Relaxed structures: InGa2P2Sb

Films of InGa2P2Sb with (100) faces were cut to different thicknesses. Each has the bulk's composition, and bare surfaces. Indices refer to the conventional cell of the ordered crystal (I-4m2). The in-plane lattice was held at the bulk's, and all atoms relaxed.

The (100) surface of InGa2P2Sb (I-4m2), 4.1 Å film, relaxed in PBEsol (VASP):
12
Lattice="17.4631 0 0 0 4.104 0 0 0 15.0525" pbc="T T F"
Sb 4.937 0 5.486
P 15.726 0 6.272
Ga 2.746 0 6.894
Ga 5.726 2.052 6.88
In 17.016 2.052 6.875
P 10.604 0 7.336
P 1.873 2.052 7.716
In 8.285 0 8.177
Ga 14.457 0 8.173
Ga 11.478 2.052 8.158
P 6.994 2.052 8.781
Sb 13.669 2.052 9.567

The (100) surface of InGa2P2Sb (I-4m2), 6.2 Å film, relaxed in PBEsol (VASP):
18
Lattice="17.4631 0 0 0 4.104 0 0 0 17.105" pbc="T T F"
Sb 4.33 0 6.135
P 10.167 0 6.293
P 15.976 0 6.371
Ga 11.273 2.052 6.844
Ga 5.682 2.052 6.936
In 17.325 2.052 6.865
Ga 3.117 0 8.552
In 8.918 0 8.552
Ga 14.984 0 8.552
P 1.782 2.052 8.552
P 7.381 2.052 8.552
Sb 13.309 2.052 8.552
Ga 5.682 2.052 10.169
In 17.325 2.052 10.24
Ga 11.273 2.052 10.261
P 15.976 0 10.734
P 10.167 0 10.812
Sb 4.33 0 10.97

The (100) surface of InGa2P2Sb (I-4m2), 8.2 Å film, relaxed in PBEsol (VASP):
24
Lattice="17.4631 0 0 0 4.104 0 0 0 19.1575" pbc="T T F"
Sb 4.485 0 6.217
P 16.021 0 6.237
P 9.989 0 6.298
Ga 11.095 2.052 6.838
In 17.275 2.052 6.939
Ga 5.7 2.052 7.233
Ga 14.799 0 8.249
Sb 13.181 2.052 8.422
Ga 3.033 0 8.458
In 8.847 0 8.581
P 1.737 2.052 8.553
P 7.349 2.052 8.867
P 16.08 0 10.291
P 10.469 0 10.605
In 0.115 2.052 10.577
Sb 4.449 0 10.736
Ga 11.765 2.052 10.7
Ga 6.067 2.052 10.908
Ga 14.431 0 11.925
In 8.544 0 12.218
Ga 2.363 0 12.32
P 1.257 2.052 12.859
P 7.29 2.052 12.92
Sb 13.216 2.052 12.941
